Relaxed structures: TaMoS2Se2

One point defect at a time was put into strained TaMoS2Se2: Ta-on-Se antisite; Ta vacancy. The perfect cell has 24 atoms. Its lattice was held, and the atoms relaxed.

A neutral Ta-on-Se antisite in TaMoS2Se2 (P-6m2), under -3% of biaxial strain in the (0001) plane (on the ordered crystal's own axes), 24-atom cell, relaxed in PBE+D3(BJ) (VASP):
24
Lattice="3.1862 -5.5186 0 3.1862 5.5186 0 0 0 12.4775" pbc="T T T"
Ta 4.776 -0.941 0.029
Se 4.776 0.868 1.819
Se 3.14 -1.776 1.869
Se 3.227 3.742 1.869
Ta 1.59 1.852 2.196
S 3.23 -3.742 4.616
S 1.59 -0.972 4.644
S 4.776 -0.984 4.635
S 3.137 1.776 4.616
Mo 3.189 -1.903 6.187
Mo 1.59 0.847 6.214
Mo 4.776 0.863 6.166
Mo 3.178 3.616 6.187
S 3.173 -3.744 7.744
S 4.776 -0.968 7.739
S 3.194 1.775 7.744
S 1.59 -0.995 7.757
Se 1.59 0.896 10.627
Se 3.171 -1.872 10.718
Se 4.776 0.856 10.688
Se 3.195 3.646 10.718
Ta 3.2 -3.753 12.447
Ta 3.167 1.766 12.447
Ta 1.59 -0.889 12.456

A neutral Ta vacancy in TaMoS2Se2 (P-6m2), under -3% of biaxial strain in the (0001) plane (on the ordered crystal's own axes), 24-atom cell, relaxed in PBE+D3(BJ) (VASP):
{"group": "P-6m2", "cell": {"a": 6.372, "c": 12.477}, "sites": [["Mo", "1d", "1/3", "2/3", 0.5], ["Mo", "3k", 0.3337, 0.1668, 0.5], ["S", "2g", 0, 0, 0.3761], ["S", "6n", 0.0001, 0.5001, 0.3756], ["Se", "2h", "1/3", "2/3", 0.1374], ["Se", "6n", 0.3242, 0.1621, 0.1422], ["Ta", "3j", 0.5061, 0.0122, 0]]}
